Relaxed structures: Se

The crystal structure of Se was changed from P3221 to P3121, R-3 or Pm-3m. The composition was held, and the atoms and the lattice relaxed within each structure's symmetry.

Se (R-3), relaxed in PBE+D3(BJ) (GPAW):
{"group": "R-3", "cell": {"a": 10.828, "c": 4.395}, "sites": [["Se", "18f", 0.0394, 0.2144, 0.1318]]}

Se (Pm-3m), relaxed in r2SCAN+D3(BJ) (VASP):
{"group": "Pm-3m", "cell": {"a": 2.797}, "sites": [["Se", "1a", 0, 0, 0]]}
